Relaxed structures: TaNb3Co6Cu2

One point defect at a time was put into TaNb3Co6Cu2: Cu-on-Nb antisite (next to 10 Co, 2 Cu, 3 Nb and 1 Ta); Ta-on-Nb antisite (next to 10 Co, 2 Cu, 3 Nb and 1 Ta); O interstitial. The perfect cell has 36 atoms. Its lattice was held, and the atoms relaxed.

TaNb3Co6Cu2 (Cm), relaxed in r2SCAN:
{"group": "Cm", "cell": {"a": 8.232, "b": 4.803, "c": 8.189, "beta": 110.08}, "sites": [["Co", "2a", 0.0589, 0.5, 0.1954], ["Co", "2a", 0.3272, 0, 0.9369], ["Co", "4b", 0.3059, 0.2467, 0.6824], ["Co", "4b", 0.3072, 0.2454, 0.1812], ["Cu", "2a", 0.061, 0, 0.6937], ["Cu", "2a", 0.3202, 0.5, 0.4352], ["Nb", "2a", 0.1222, 0.5, 0.8915], ["Nb", "2a", 0.1305, 0, 0.3671], ["Nb", "2a", 0.4907, 0.5, 0.9988], ["Ta", "2a", 0.0131, 0.5, 0.5043]]}

TaNb3Co6Cu2 (Cm), relaxed in PBEsol:
{"group": "Cm", "cell": {"a": 8.195, "b": 4.777, "c": 8.156, "beta": 110.04}, "sites": [["Co", "2a", 0.1732, 0.5, 0.0637], ["Co", "2a", 0.4423, 0, 0.8039], ["Co", "4b", 0.1949, 0.2528, 0.3178], ["Co", "4b", 0.1949, 0.2535, 0.8208], ["Cu", "2a", 0.179, 0, 0.5653], ["Cu", "2a", 0.4398, 0.5, 0.305], ["Nb", "2a", 0.0049, 0, 0.9966], ["Nb", "2a", 0.3675, 0.5, 0.6288], ["Nb", "2a", 0.3759, 0, 0.1119], ["Ta", "2a", 0.4878, 0, 0.4977]]}

A neutral Cu-on-Nb antisite (next to 10 Co, 2 Cu, 3 Nb and 1 Ta) in TaNb3Co6Cu2 (Cm), 36-atom cell, relaxed in r2SCAN:
36
Lattice="-2.7776 0 7.7035 8.2316 0 -0.0356 4.1158 7.2046 -0.0178" pbc="T T T"
Nb 4.095 2.217 0.016
Nb 8.211 4.988 -0.002
Nb 0.224 0 0.078
Co 9.456 2.518 0.436
Co 5.468 0 0.462
Co 5.34 4.687 0.453
Nb 6.887 2.415 0.757
Nb 2.771 4.79 0.774
Cu 2.792 0 0.977
Cu 2.753 2.397 2.341
Cu 6.868 4.808 2.323
Cu 6.881 0 2.351
Co 0.699 1.231 2.397
Co 4.851 1.185 2.388
Co 8.94 3.576 2.443
Co 4.815 5.974 2.379
Co 8.966 6.02 2.37
Co 4.824 3.628 2.461
Ta 2.635 0 3.733
Ta 6.789 2.352 3.769
Ta 2.673 4.852 3.787
Cu -0.052 0 4.349
Cu 4.037 2.373 4.307
Cu 8.153 4.832 4.289
Nb 5.352 0 4.924
Nb 1.323 2.464 4.878
Nb 5.439 4.741 4.86
Co 1.379 0 6.213
Co 5.501 2.415 6.17
Co 3.399 3.608 6.238
Co 7.515 3.597 6.22
Co 1.385 4.79 6.188
Co 7.544 6.034 6.235
Co -0.679 1.214 6.314
Co 3.429 1.17 6.253
Co 3.437 5.991 6.296

A neutral Cu-on-Nb antisite (next to 10 Co, 2 Cu, 3 Nb and 1 Ta) in TaNb3Co6Cu2 (Cm), 36-atom cell, relaxed in PBEsol:
36
Lattice="-2.7635 0 7.6739 8.195 0 -0.0336 4.0975 7.1661 -0.0168" pbc="T T T"
Nb 4.075 2.22 0.009
Nb 8.173 4.946 -0.008
Nb 0.207 0 0.066
Co 9.417 2.497 0.437
Co 5.443 0 0.46
Co 5.319 4.669 0.453
Nb 6.849 2.399 0.774
Nb 2.751 4.767 0.791
Cu 2.775 0 0.965
Cu 6.852 0 2.341
Cu 2.742 2.381 2.329
Cu 6.84 4.785 2.312
Co 0.696 1.221 2.388
Co 4.829 1.179 2.382
Co 4.804 3.606 2.447
Co 8.901 3.56 2.431
Co 4.794 5.945 2.371
Co 8.926 5.987 2.365
Ta 2.629 0 3.723
Ta 6.763 2.343 3.767
Ta 2.666 4.823 3.783
Cu -0.052 0 4.333
Cu 4.019 2.364 4.292
Cu 8.117 4.803 4.275
Nb 5.416 4.724 4.838
Nb 5.335 0 4.894
Nb 1.318 2.442 4.855
Co 5.478 2.402 6.148
Co 1.379 0 6.185
Co 3.419 1.167 6.234
Co 3.387 3.584 6.222
Co 7.485 3.582 6.206
Co 1.38 4.764 6.164
Co 7.517 5.999 6.217
Co -0.675 1.206 6.292
Co 3.423 5.96 6.275

A neutral Ta-on-Nb antisite (next to 10 Co, 2 Cu, 3 Nb and 1 Ta) in TaNb3Co6Cu2 (Cm), 36-atom cell, relaxed in r2SCAN (doubtful: the cells may differ in a second way, such as a distortion that only some of them made, so their differences needn't come from the stated change):
36
Lattice="-2.7776 0 7.7035 8.2316 0 -0.0356 4.1158 7.2046 -0.0178" pbc="T T T"
Nb 4.234 2.269 0.033
Nb 8.35 4.936 0.016
Co 5.422 4.799 0.447
Co 5.365 0 0.461
Co 1.306 2.406 0.465
Nb 6.981 2.515 0.795
Nb 2.865 4.69 0.813
Ta 2.621 0 0.872
Cu 6.869 0 2.322
Co 0.712 1.208 2.42
Co 4.82 1.176 2.394
Cu 2.757 2.387 2.374
Co 4.827 3.623 2.422
Co 8.943 3.582 2.404
Cu 6.873 4.818 2.356
Co 4.828 5.997 2.402
Co 8.936 6.029 2.377
Ta 6.763 2.395 3.749
Ta 2.647 4.81 3.767
Ta 2.651 0 3.871
Cu -0.068 0 4.329
Cu 4.054 2.383 4.323
Cu 8.17 4.822 4.305
Nb 5.458 0 4.852
Nb 1.274 2.444 4.891
Nb 5.39 4.76 4.873
Co 1.383 0 6.177
Co 5.505 2.387 6.2
Co 3.41 3.628 6.244
Co 7.525 3.577 6.227
Co 1.39 4.817 6.218
Co 7.535 6.014 6.248
Co -0.687 1.219 6.293
Co 3.419 1.19 6.266
Co 3.429 5.985 6.275
Nb 5.365 0 7.65

A neutral Ta-on-Nb antisite (next to 10 Co, 2 Cu, 3 Nb and 1 Ta) in TaNb3Co6Cu2 (Cm), 36-atom cell, relaxed in PBEsol:
36
Lattice="-2.7635 0 7.6739 8.195 0 -0.0336 4.0975 7.1661 -0.0168" pbc="T T T"
Co 5.322 0 0.466
Co 1.261 2.393 0.482
Co 5.359 4.773 0.465
Nb 6.895 2.431 0.827
Nb 2.798 4.735 0.844
Ta 2.71 0 0.87
Cu 6.858 0 2.296
Cu 2.762 2.383 2.333
Cu 6.86 4.783 2.316
Co 0.724 1.201 2.426
Co 4.811 1.178 2.404
Co 4.817 3.599 2.42
Co 8.915 3.567 2.404
Co 4.822 5.965 2.409
Co 8.908 5.988 2.387
Ta 2.621 0 3.837
Ta 6.72 2.384 3.778
Ta 2.622 4.782 3.795
Cu -0.097 0 4.327
Cu 4.008 2.381 4.316
Cu 8.105 4.785 4.299
Nb 5.385 0 4.785
Nb 1.267 2.405 4.814
Nb 5.364 4.761 4.797
Co 1.399 0 6.146
Co 5.501 2.381 6.147
Co 1.403 4.785 6.164
Co -0.665 1.208 6.3
Co 3.424 1.182 6.277
Co 3.423 3.6 6.267
Co 7.52 3.566 6.25
Co 3.433 5.958 6.284
Co 7.521 5.984 6.26
Nb 5.426 0 7.591
Nb 1.403 2.346 7.634
Nb 5.501 4.82 7.618

A neutral O interstitial in TaNb3Co6Cu2 (Cm), 36-atom cell, relaxed in r2SCAN:
37
Lattice="-2.7776 0 7.7035 8.2316 0 -0.0356 4.1158 7.2046 -0.0178" pbc="T T T"
Nb 0.194 0.029 0.171
Co 5.537 0.033 0.42
Co 9.486 2.523 0.438
Co 5.372 4.745 0.456
Nb 3.112 0.036 0.686
Nb 6.757 2.321 0.877
Nb 2.64 4.948 0.898
O 1.481 0.032 1.924
Cu 6.831 4.78 2.35
Cu 6.788 0.033 2.447
Co 4.738 1.193 2.416
Cu 2.715 2.49 2.367
Co 4.874 3.513 2.375
Co 8.987 3.753 2.36
Co 8.857 6.074 2.396
Co 0.495 1.493 2.521
Co 4.611 5.775 2.503
Ta 2.668 0.032 3.687
Ta 6.734 2.467 3.892
Ta 2.618 4.805 3.912
Cu 4.036 2.442 4.313
Cu 8.152 4.829 4.297
Cu -0.112 0.032 4.377
Nb 5.363 0.034 4.917
Nb 1.314 2.342 4.916
Nb 5.43 4.929 4.9
Co 1.428 0.04 6.174
Co 3.432 1.199 6.235
Co 5.483 2.422 6.188
Co 7.536 3.631 6.236
Co 1.366 4.861 6.209
Co 7.537 6.066 6.217
Co -0.719 1.245 6.315
Co 3.413 3.637 6.252
Co 3.407 6.022 6.3
Nb 1.295 2.619 7.676
Nb 5.41 4.653 7.663

A neutral O interstitial in TaNb3Co6Cu2 (Cm), 36-atom cell, relaxed in PBEsol:
37
Lattice="-2.7635 0 7.6739 8.195 0 -0.0336 4.0975 7.1661 -0.0168" pbc="T T T"
Nb 0.182 0.032 0.173
Co 5.512 0.031 0.426
Co 9.441 2.501 0.439
Co 5.344 4.73 0.456
Nb 3.09 0.034 0.689
Nb 6.727 2.321 0.879
Nb 2.63 4.91 0.896
O 1.473 0.032 1.912
Cu 6.801 4.761 2.337
Cu 6.762 0.033 2.435
Co 4.724 1.189 2.406
Cu 2.704 2.47 2.354
Co 4.848 3.499 2.367
Co 8.945 3.732 2.35
Co 8.821 6.042 2.39
Co 0.493 1.483 2.519
Co 4.59 5.747 2.502
Ta 2.648 0.032 3.68
Ta 6.707 2.452 3.875
Ta 2.609 4.779 3.892
Cu 4.015 2.427 4.299
Cu 8.113 4.803 4.282
Cu -0.111 0.032 4.362
Nb 5.341 0.033 4.894
Nb 1.307 2.34 4.893
Nb 5.404 4.891 4.877
Co 1.423 0.033 6.146
Co 3.418 1.201 6.219
Co 5.464 2.409 6.162
Co 3.406 3.621 6.237
Co 7.504 3.611 6.221
Co 1.366 4.825 6.18
Co 7.515 6.031 6.201
Co -0.708 1.24 6.294
Co 3.391 5.992 6.279
Nb 1.297 2.591 7.645
Nb 5.394 4.642 7.629
